Relaxed structures: WO3

Hydrostatic pressure was applied to WO3. The atoms and the lattice relaxed at each pressure.

WO3 (P6/mmm), at 1.5 GPa, relaxed in PBEsol (VASP):
{"group": "P6/mmm", "cell": {"a": 7.386, "c": 3.8}, "sites": [["O", "3g", 0, 0.5, 0.5], ["O", "6l", 0.2141, 0.4281, 0], ["W", "3f", 0, 0.5, 0]]}

WO3 (P6/mmm), at 3 GPa, relaxed in PBEsol (VASP):
{"group": "P6/mmm", "cell": {"a": 7.365, "c": 3.792}, "sites": [["O", "3g", 0, 0.5, 0.5], ["O", "6l", 0.2136, 0.4272, 0], ["W", "3f", 0, 0.5, 0]]}

WO3 (P6/mmm), at 6 GPa, relaxed in PBEsol (VASP):
{"group": "P6/mmm", "cell": {"a": 7.323, "c": 3.777}, "sites": [["O", "3g", 0, 0.5, 0.5], ["O", "6l", 0.2126, 0.4252, 0], ["W", "3f", 0, 0.5, 0]]}
